Relaxed structures: Ag2Cu4Ni3Sn3

In Ag2Cu4Ni3Sn3, every Ni atom was replaced by Co, Pd, Pt or Au. Each began in the structure of Ag2Cu4Ni3Sn3, and the atoms and the lattice relaxed within its symmetry.

Ag2Cu4Pd3Sn3 (P3m1), held on the lattice of Ag2Cu4Ni3Sn3, relaxed in PBEsol (VASP):
{"group": "P3m1", "cell": {"a": 4.31, "c": 10.659}, "sites": [["Ag", "1a", 0, 0, 0.9153], ["Ag", "1b", "1/3", "2/3", 0.5], ["Cu", "1a", 0, 0, 0.1685], ["Cu", "1b", "1/3", "2/3", 0.2468], ["Cu", "1b", "1/3", "2/3", 0.759], ["Cu", "1c", "2/3", "1/3", 0.8301], ["Pd", "1a", 0, 0, 0.4072], ["Pd", "1c", "2/3", "1/3", 0.0813], ["Pd", "1c", "2/3", "1/3", 0.5911], ["Sn", "1a", 0, 0, 0.6654], ["Sn", "1b", "1/3", "2/3", 0.0067], ["Sn", "1c", "2/3", "1/3", 0.3285]]}
